Orthorhombic TiNb4VN6 from first principles

The starting structure is that of NbN (Fm-3m), with 1/6 of the Nb replaced by Ti and 1/6 of the Nb replaced by V in one ordered arrangement.

Method
Structure relaxed by r2SCAN in the program VASP. Relaxed separately: PBEsol (Quantum ESPRESSO) and the machine-learned potential PET-OMAD-S.

Computing times, on virtual CPUs of a shared server
Method | k-points | One run
r2SCAN (VASP) | 10×7×3 | not given
r2SCAN (GPAW) | 10×7×3 | 5.7 min on 8 CPUs
PBEsol (Quantum ESPRESSO) | 10×7×3 | not given
LAK (VASP) | 10×7×3 | not given
PET-OMAD-S | n/a | under 1 s on 1 CPU
One run is the wall time to compute the 12-atom cell from scratch, at fixed geometry with those k-points, plus any analysis of its bands, orbitals and charges, which differs between methods.

A machine-learned potential finds that this structure, once disturbed, distorts and gains at least 32 meV per atom. The density of states is a broadened average over interpolated bands, and can be 20% or more from the value at the Fermi level itself. The k-mesh alone can make changes of about 3% in the density of states, so its trend here is hardly resolved.

Structure
The crystal is orthorhombic (Pmm2). Its primitive cell in JSON:
{"lattice_angstrom": [[3.0507, 0.0, 0.0], [0.0, 4.3467, 0.0], [0.0, 0.0, 9.2702]], "species": ["N", "N", "N", "N", "N", "N", "Ti", "V", "Nb", "Nb", "Nb", "Nb"], "fractional": [[0.0, 0.0, 0.0009], [0.5, 0.5, 0.1646], [0.0, 0.0, 0.3182], [0.5, 0.5, 0.5046], [0.0, 0.0, 0.6782], [0.5, 0.5, 0.8296], [0.5, 0.0, 0.1595], [0.5, 0.0, 0.8483], [0.0, 0.5, 0.3371], [0.5, 0.0, 0.4957], [0.0, 0.5, 0.6702], [0.0, 0.5, 0.9932]]}

Stability
At 0 K, PET-OMAD-S finds it unstable, with imaginary vibration at the zone centre (down to 153i cm⁻¹).

Properties
Method | Formation energy (eV/atom) | Volume per atom (Å³) | Density of states within 0.4 eV of E_F (states/eV per atom)
r2SCAN | −1.290 | 10.24 | 0.51
PBEsol | −1.318 | 10.01 | 0.53
PET-OMAD-S | −1.303 | 10.04 | n/a

It has no band gap in r2SCAN, and the states at the Fermi level are mainly Nb d and V d.